Relaxed structures: NbRu3O8

Hydrostatic pressure was applied to NbRu3O8. The atoms and the lattice relaxed at each pressure.

NbRu3O8 (C2/m), unstable to distortion according to a learned potential, relaxed in BEEF-vdW (VASP):
{"group": "C2/m", "cell": {"a": 9.333, "b": 6.164, "c": 4.677, "beta": 90.94}, "sites": [["Nb", "2a", 0, 0, 0], ["O", "4i", 0.15, 0.5, 0.3034], ["O", "4i", 0.1541, 0, 0.3042], ["O", "8j", 0.1004, 0.2427, 0.7998], ["Ru", "2b", 0, 0.5, 0], ["Ru", "4f", 0.25, 0.25, 0.5]]}

NbRu3O8 (C2/m), unstable to distortion according to a learned potential, relaxed in AM05 (VASP):
{"group": "C2/m", "cell": {"a": 9.251, "b": 6.025, "c": 4.636, "beta": 91.03}, "sites": [["Nb", "2a", 0, 0, 0], ["O", "4i", 0.1507, 0.5, 0.3017], ["O", "4i", 0.1538, 0, 0.3093], ["O", "8j", 0.1025, 0.2481, 0.7969], ["Ru", "2b", 0, 0.5, 0], ["Ru", "4f", 0.25, 0.25, 0.5]]}

NbRu3O8 (C2/m), unstable to distortion according to a learned potential, relaxed in WC (SIESTA):
{"group": "C2/m", "cell": {"a": 9.235, "b": 6.056, "c": 4.631, "beta": 90.94}, "sites": [["Nb", "2a", 0, 0, 0], ["O", "4i", 0.15, 0.5, 0.3029], ["O", "4i", 0.1533, 0, 0.306], ["O", "8j", 0.1016, 0.2457, 0.7987], ["Ru", "2b", 0, 0.5, 0], ["Ru", "4f", 0.25, 0.25, 0.5]]}

NbRu3O8 (C2/m), at 5 GPa, relaxed in r2SCAN (VASP):
{"group": "C2/m", "cell": {"a": 9.141, "b": 6.097, "c": 4.587, "beta": 90.93}, "sites": [["Nb", "2a", 0, 0, 0], ["O", "4i", 0.1502, 0.5, 0.3038], ["O", "4i", 0.1539, 0, 0.3058], ["O", "8j", 0.1009, 0.2448, 0.7999], ["Ru", "2b", 0, 0.5, 0], ["Ru", "4f", 0.25, 0.25, 0.5]]}

NbRu3O8 (C2/m), at 5 GPa, relaxed in BEEF-vdW (VASP):
{"group": "C2/m", "cell": {"a": 9.255, "b": 6.136, "c": 4.641, "beta": 90.93}, "sites": [["Nb", "2a", 0, 0, 0], ["O", "4i", 0.1499, 0.5, 0.3036], ["O", "4i", 0.1538, 0, 0.3044], ["O", "8j", 0.1006, 0.2434, 0.7998], ["Ru", "2b", 0, 0.5, 0], ["Ru", "4f", 0.25, 0.25, 0.5]]}

NbRu3O8 (C2/m), at 5 GPa, relaxed in AM05 (VASP):
{"group": "C2/m", "cell": {"a": 9.184, "b": 6.0, "c": 4.606, "beta": 91.03}, "sites": [["Nb", "2a", 0, 0, 0], ["O", "4i", 0.1506, 0.5, 0.3017], ["O", "4i", 0.1534, 0, 0.3097], ["O", "8j", 0.1028, 0.2486, 0.797], ["Ru", "2b", 0, 0.5, 0], ["Ru", "4f", 0.25, 0.25, 0.5]]}

NbRu3O8 (C2/m), at 5 GPa, relaxed in WC (SIESTA):
{"group": "C2/m", "cell": {"a": 9.166, "b": 6.029, "c": 4.605, "beta": 90.93}, "sites": [["Nb", "2a", 0, 0, 0], ["O", "4i", 0.1497, 0.5, 0.3032], ["O", "4i", 0.1529, 0, 0.3065], ["O", "8j", 0.102, 0.2462, 0.7991], ["Ru", "2b", 0, 0.5, 0], ["Ru", "4f", 0.25, 0.25, 0.5]]}

NbRu3O8 (C2/m), at 10 GPa, relaxed in r2SCAN (VASP):
{"group": "C2/m", "cell": {"a": 9.066, "b": 6.077, "c": 4.564, "beta": 90.92}, "sites": [["Nb", "2a", 0, 0, 0], ["O", "4i", 0.1497, 0.5, 0.3049], ["O", "4i", 0.1531, 0, 0.3072], ["O", "8j", 0.1015, 0.2453, 0.8012], ["Ru", "2b", 0, 0.5, 0], ["Ru", "4f", 0.25, 0.25, 0.5]]}

NbRu3O8 (C2/m), at 10 GPa, relaxed in PBEsol (GPAW):
{"group": "C2/m", "cell": {"a": 9.071, "b": 5.969, "c": 4.562, "beta": 91.03}, "sites": [["Nb", "2a", 0, 0, 0], ["O", "4i", 0.1496, 0.5, 0.3032], ["O", "4i", 0.1528, 0, 0.307], ["O", "8j", 0.1025, 0.2463, 0.7989], ["Ru", "2b", 0, 0.5, 0], ["Ru", "4f", 0.25, 0.25, 0.5]]}

NbRu3O8 (C2/m), at 10 GPa, relaxed in BEEF-vdW (VASP):
{"group": "C2/m", "cell": {"a": 9.171, "b": 6.111, "c": 4.614, "beta": 90.92}, "sites": [["Nb", "2a", 0, 0, 0], ["O", "4i", 0.1494, 0.5, 0.3046], ["O", "4i", 0.1531, 0, 0.3059], ["O", "8j", 0.1014, 0.244, 0.801], ["Ru", "2b", 0, 0.5, 0], ["Ru", "4f", 0.25, 0.25, 0.5]]}

NbRu3O8 (C2/m), at 10 GPa, relaxed in AM05 (VASP):
{"group": "C2/m", "cell": {"a": 9.11, "b": 5.98, "c": 4.583, "beta": 91.03}, "sites": [["Nb", "2a", 0, 0, 0], ["O", "4i", 0.1501, 0.5, 0.3026], ["O", "4i", 0.1527, 0, 0.3112], ["O", "8j", 0.1034, 0.2492, 0.7982], ["Ru", "2b", 0, 0.5, 0], ["Ru", "4f", 0.25, 0.25, 0.5]]}

NbRu3O8 (C2/m), at 10 GPa, relaxed in WC (SIESTA):
{"group": "C2/m", "cell": {"a": 8.851, "b": 5.993, "c": 4.683, "beta": 90.88}, "sites": [["Nb", "2a", 0, 0, 0], ["O", "4i", 0.1405, 0.5, 0.3194], ["O", "4i", 0.1407, 0, 0.328], ["O", "8j", 0.1131, 0.247, 0.8189], ["Ru", "2b", 0, 0.5, 0], ["Ru", "4f", 0.25, 0.25, 0.5]]}

NbRu3O8 (C2/m), at 20 GPa, relaxed in r2SCAN (VASP):
{"group": "C2/m", "cell": {"a": 8.597, "b": 6.02, "c": 4.658, "beta": 90.84}, "sites": [["Nb", "2a", 0, 0, 0], ["O", "4i", 0.1371, 0, 0.3349], ["O", "4i", 0.1375, 0.5, 0.326], ["O", "8j", 0.1161, 0.2465, 0.8266], ["Ru", "2b", 0, 0.5, 0], ["Ru", "4f", 0.25, 0.25, 0.5]]}

NbRu3O8 (C2/m), at 20 GPa, relaxed in PBEsol (GPAW):
{"group": "C2/m", "cell": {"a": 8.538, "b": 5.896, "c": 4.679, "beta": 90.94}, "sites": [["Nb", "2a", 0, 0, 0], ["O", "4i", 0.1329, 0, 0.3394], ["O", "4i", 0.1344, 0.5, 0.3283], ["O", "8j", 0.1203, 0.2476, 0.8285], ["Ru", "2b", 0, 0.5, 0], ["Ru", "4f", 0.25, 0.25, 0.5]]}

NbRu3O8 (C2/m), at 20 GPa, relaxed in BEEF-vdW (VASP):
{"group": "C2/m", "cell": {"a": 8.678, "b": 6.047, "c": 4.702, "beta": 90.83}, "sites": [["Nb", "2a", 0, 0, 0], ["O", "4i", 0.1366, 0, 0.3341], ["O", "4i", 0.1367, 0.5, 0.3268], ["O", "8j", 0.1166, 0.2454, 0.8271], ["Ru", "2b", 0, 0.5, 0], ["Ru", "4f", 0.25, 0.25, 0.5]]}

NbRu3O8 (C2/m), at 20 GPa, relaxed in AM05 (VASP):
{"group": "C2/m", "cell": {"a": 8.595, "b": 5.91, "c": 4.691, "beta": 90.98}, "sites": [["Nb", "2a", 0, 0, 0], ["O", "4i", 0.1334, 0, 0.3428], ["O", "4i", 0.1359, 0.5, 0.3262], ["O", "8j", 0.1203, 0.2505, 0.8266], ["Ru", "2b", 0, 0.5, 0], ["Ru", "4f", 0.25, 0.25, 0.5]]}

NbRu3O8 (C2/m), at 20 GPa, relaxed in WC (SIESTA) (doubtful: it relaxed to a cell whose proportions differ from the given one's by over 8%):
{"group": "C2/m", "cell": {"a": 8.811, "b": 5.521, "c": 4.811, "beta": 90.24}, "sites": [["Nb", "2a", 0, 0, 0], ["O", "4i", 0.1174, 0, 0.3444], ["O", "4i", 0.1198, 0.5, 0.3321], ["O", "8j", 0.1328, 0.2484, 0.8365], ["Ru", "2b", 0, 0.5, 0], ["Ru", "4f", 0.25, 0.25, 0.5]]}
